Relaxed structures: In5N2As2Sb

A uniaxial stress strained In5N2As2Sb along [0001]. Positive strain is tensile. Indices refer to the conventional cell of the ordered crystal (R3m). The atoms and the rest of the lattice relaxed, so that the only stress is the imposed one.

In5N2As2Sb (R3m), relaxed in r2SCAN (VASP):
{"group": "R3m", "cell": {"a": 4.034, "c": 51.22}, "sites": [["As", "3a", 0, 0, 0.5924], ["As", "3a", 0, 0, 0.8005], ["In", "3a", 0, 0, 0.1546], ["In", "3a", 0, 0, 0.3635], ["In", "3a", 0, 0, 0.5402], ["In", "3a", 0, 0, 0.7493], ["In", "3a", 0, 0, 0.946], ["N", "3a", 0, 0, 0.1971], ["N", "3a", 0, 0, 0.405], ["Sb", "3a", 0, 0, 0.0014]]}

In5N2As2Sb (R3m), relaxed in PBEsol (VASP):
{"group": "R3m", "cell": {"a": 4.006, "c": 51.196}, "sites": [["As", "3a", 0, 0, 0.5923], ["As", "3a", 0, 0, 0.8002], ["In", "3a", 0, 0, 0.1549], ["In", "3a", 0, 0, 0.3636], ["In", "3a", 0, 0, 0.5401], ["In", "3a", 0, 0, 0.7489], ["In", "3a", 0, 0, 0.9463], ["N", "3a", 0, 0, 0.1973], ["N", "3a", 0, 0, 0.4051], ["Sb", "3a", 0, 0, 0.0013]]}

In5N2As2Sb (R3m), relaxed in SOGGA (VASP):
{"group": "R3m", "cell": {"a": 3.985, "c": 51.102}, "sites": [["As", "3a", 0, 0, 0.5921], ["As", "3a", 0, 0, 0.8001], ["In", "3a", 0, 0, 0.1551], ["In", "3a", 0, 0, 0.3637], ["In", "3a", 0, 0, 0.5401], ["In", "3a", 0, 0, 0.7489], ["In", "3a", 0, 0, 0.9463], ["N", "3a", 0, 0, 0.1974], ["N", "3a", 0, 0, 0.4052], ["Sb", "3a", 0, 0, 0.0012]]}

In5N2As2Sb (R3m), -2% uniaxial strain along [0001], relaxed in r2SCAN (VASP):
{"group": "R3m", "cell": {"a": 4.057, "c": 50.189}, "sites": [["As", "3a", 0, 0, 0.1992], ["As", "3a", 0, 0, 0.4074], ["In", "3a", 0, 0, 0.0543], ["In", "3a", 0, 0, 0.251], ["In", "3a", 0, 0, 0.4601], ["In", "3a", 0, 0, 0.6368], ["In", "3a", 0, 0, 0.8456], ["N", "3a", 0, 0, 0.5946], ["N", "3a", 0, 0, 0.8025], ["Sb", "3a", 0, 0, 0.9986]]}

In5N2As2Sb (R3m), -2% uniaxial strain along [0001], relaxed in PBEsol (VASP):
{"group": "R3m", "cell": {"a": 4.032, "c": 50.172}, "sites": [["As", "3a", 0, 0, 0.5924], ["As", "3a", 0, 0, 0.8006], ["In", "3a", 0, 0, 0.1545], ["In", "3a", 0, 0, 0.3634], ["In", "3a", 0, 0, 0.5398], ["In", "3a", 0, 0, 0.7489], ["In", "3a", 0, 0, 0.9459], ["N", "3a", 0, 0, 0.1976], ["N", "3a", 0, 0, 0.4055], ["Sb", "3a", 0, 0, 0.0013]]}

In5N2As2Sb (R3m), -2% uniaxial strain along [0001], relaxed in SOGGA (VASP):
{"group": "R3m", "cell": {"a": 4.012, "c": 50.082}, "sites": [["As", "3a", 0, 0, 0.5923], ["As", "3a", 0, 0, 0.8005], ["In", "3a", 0, 0, 0.1546], ["In", "3a", 0, 0, 0.3635], ["In", "3a", 0, 0, 0.5397], ["In", "3a", 0, 0, 0.7488], ["In", "3a", 0, 0, 0.9459], ["N", "3a", 0, 0, 0.1977], ["N", "3a", 0, 0, 0.4056], ["Sb", "3a", 0, 0, 0.0013]]}

In5N2As2Sb (R3m), -1% uniaxial strain along [0001], relaxed in r2SCAN (VASP):
{"group": "R3m", "cell": {"a": 4.045, "c": 50.701}, "sites": [["As", "3a", 0, 0, 0.5925], ["As", "3a", 0, 0, 0.8006], ["In", "3a", 0, 0, 0.1545], ["In", "3a", 0, 0, 0.3634], ["In", "3a", 0, 0, 0.5401], ["In", "3a", 0, 0, 0.7492], ["In", "3a", 0, 0, 0.9459], ["N", "3a", 0, 0, 0.1973], ["N", "3a", 0, 0, 0.4052], ["Sb", "3a", 0, 0, 0.0014]]}

In5N2As2Sb (R3m), -1% uniaxial strain along [0001], relaxed in PBEsol (VASP):
{"group": "R3m", "cell": {"a": 4.019, "c": 50.684}, "sites": [["As", "3a", 0, 0, 0.1996], ["As", "3a", 0, 0, 0.4076], ["In", "3a", 0, 0, 0.0539], ["In", "3a", 0, 0, 0.2511], ["In", "3a", 0, 0, 0.46], ["In", "3a", 0, 0, 0.6365], ["In", "3a", 0, 0, 0.8453], ["N", "3a", 0, 0, 0.5947], ["N", "3a", 0, 0, 0.8026], ["Sb", "3a", 0, 0, 0.9987]]}

In5N2As2Sb (R3m), -1% uniaxial strain along [0001], relaxed in SOGGA (VASP):
{"group": "R3m", "cell": {"a": 3.998, "c": 50.593}, "sites": [["As", "3a", 0, 0, 0.5922], ["As", "3a", 0, 0, 0.8003], ["In", "3a", 0, 0, 0.1549], ["In", "3a", 0, 0, 0.3636], ["In", "3a", 0, 0, 0.5399], ["In", "3a", 0, 0, 0.7488], ["In", "3a", 0, 0, 0.9461], ["N", "3a", 0, 0, 0.1975], ["N", "3a", 0, 0, 0.4054], ["Sb", "3a", 0, 0, 0.0012]]}

In5N2As2Sb (R3m), +1% uniaxial strain along [0001], relaxed in r2SCAN (VASP):
{"group": "R3m", "cell": {"a": 4.023, "c": 51.725}, "sites": [["As", "3a", 0, 0, 0.5923], ["As", "3a", 0, 0, 0.8004], ["In", "3a", 0, 0, 0.1547], ["In", "3a", 0, 0, 0.3636], ["In", "3a", 0, 0, 0.5402], ["In", "3a", 0, 0, 0.7494], ["In", "3a", 0, 0, 0.9462], ["N", "3a", 0, 0, 0.1969], ["N", "3a", 0, 0, 0.4049], ["Sb", "3a", 0, 0, 0.0014]]}

In5N2As2Sb (R3m), +1% uniaxial strain along [0001], relaxed in PBEsol (VASP):
{"group": "R3m", "cell": {"a": 3.993, "c": 51.708}, "sites": [["As", "3a", 0, 0, 0.5922], ["As", "3a", 0, 0, 0.8], ["In", "3a", 0, 0, 0.1552], ["In", "3a", 0, 0, 0.3636], ["In", "3a", 0, 0, 0.5403], ["In", "3a", 0, 0, 0.7489], ["In", "3a", 0, 0, 0.9465], ["N", "3a", 0, 0, 0.1972], ["N", "3a", 0, 0, 0.4049], ["Sb", "3a", 0, 0, 0.0013]]}

In5N2As2Sb (R3m), +1% uniaxial strain along [0001], relaxed in SOGGA (VASP):
{"group": "R3m", "cell": {"a": 3.972, "c": 51.615}, "sites": [["As", "3a", 0, 0, 0.5921], ["As", "3a", 0, 0, 0.7999], ["In", "3a", 0, 0, 0.1553], ["In", "3a", 0, 0, 0.3638], ["In", "3a", 0, 0, 0.5402], ["In", "3a", 0, 0, 0.7488], ["In", "3a", 0, 0, 0.9465], ["N", "3a", 0, 0, 0.1973], ["N", "3a", 0, 0, 0.405], ["Sb", "3a", 0, 0, 0.0012]]}

In5N2As2Sb (R3m), +2% uniaxial strain along [0001], relaxed in r2SCAN (VASP):
{"group": "R3m", "cell": {"a": 4.013, "c": 52.237}, "sites": [["As", "3a", 0, 0, 0.5923], ["As", "3a", 0, 0, 0.8003], ["In", "3a", 0, 0, 0.1548], ["In", "3a", 0, 0, 0.3637], ["In", "3a", 0, 0, 0.5403], ["In", "3a", 0, 0, 0.7495], ["In", "3a", 0, 0, 0.9463], ["N", "3a", 0, 0, 0.1967], ["N", "3a", 0, 0, 0.4047], ["Sb", "3a", 0, 0, 0.0014]]}

In5N2As2Sb (R3m), +2% uniaxial strain along [0001], relaxed in PBEsol (VASP):
{"group": "R3m", "cell": {"a": 3.982, "c": 52.22}, "sites": [["As", "3a", 0, 0, 0.5922], ["As", "3a", 0, 0, 0.7999], ["In", "3a", 0, 0, 0.1553], ["In", "3a", 0, 0, 0.3637], ["In", "3a", 0, 0, 0.5404], ["In", "3a", 0, 0, 0.7489], ["In", "3a", 0, 0, 0.9466], ["N", "3a", 0, 0, 0.197], ["N", "3a", 0, 0, 0.4047], ["Sb", "3a", 0, 0, 0.0013]]}

In5N2As2Sb (R3m), +2% uniaxial strain along [0001], relaxed in SOGGA (VASP):
{"group": "R3m", "cell": {"a": 3.961, "c": 52.126}, "sites": [["As", "3a", 0, 0, 0.592], ["As", "3a", 0, 0, 0.7998], ["In", "3a", 0, 0, 0.1554], ["In", "3a", 0, 0, 0.3639], ["In", "3a", 0, 0, 0.5403], ["In", "3a", 0, 0, 0.7489], ["In", "3a", 0, 0, 0.9467], ["N", "3a", 0, 0, 0.1971], ["N", "3a", 0, 0, 0.4048], ["Sb", "3a", 0, 0, 0.0012]]}

In5N2As2Sb (R3m), +2% uniaxial strain along [0001], other dimensions held, relaxed in r2SCAN (VASP):
{"group": "R3m", "cell": {"a": 4.034, "c": 52.237}, "sites": [["As", "3a", 0, 0, 0.1996], ["As", "3a", 0, 0, 0.4076], ["In", "3a", 0, 0, 0.0538], ["In", "3a", 0, 0, 0.2505], ["In", "3a", 0, 0, 0.4598], ["In", "3a", 0, 0, 0.6363], ["In", "3a", 0, 0, 0.8453], ["N", "3a", 0, 0, 0.5953], ["N", "3a", 0, 0, 0.8033], ["Sb", "3a", 0, 0, 0.9985]]}

In5N2As2Sb (R3m), +2% uniaxial strain along [0001], other dimensions held, relaxed in PBEsol (VASP):
{"group": "R3m", "cell": {"a": 4.006, "c": 52.22}, "sites": [["As", "3a", 0, 0, 0.5923], ["As", "3a", 0, 0, 0.8], ["In", "3a", 0, 0, 0.1552], ["In", "3a", 0, 0, 0.3637], ["In", "3a", 0, 0, 0.5403], ["In", "3a", 0, 0, 0.7489], ["In", "3a", 0, 0, 0.9465], ["N", "3a", 0, 0, 0.197], ["N", "3a", 0, 0, 0.4047], ["Sb", "3a", 0, 0, 0.0014]]}

In5N2As2Sb (R3m), +2% uniaxial strain along [0001], other dimensions held, relaxed in SOGGA (VASP):
{"group": "R3m", "cell": {"a": 3.985, "c": 52.126}, "sites": [["As", "3a", 0, 0, 0.5922], ["As", "3a", 0, 0, 0.7999], ["In", "3a", 0, 0, 0.1554], ["In", "3a", 0, 0, 0.3638], ["In", "3a", 0, 0, 0.5403], ["In", "3a", 0, 0, 0.7488], ["In", "3a", 0, 0, 0.9466], ["N", "3a", 0, 0, 0.1971], ["N", "3a", 0, 0, 0.4048], ["Sb", "3a", 0, 0, 0.0013]]}
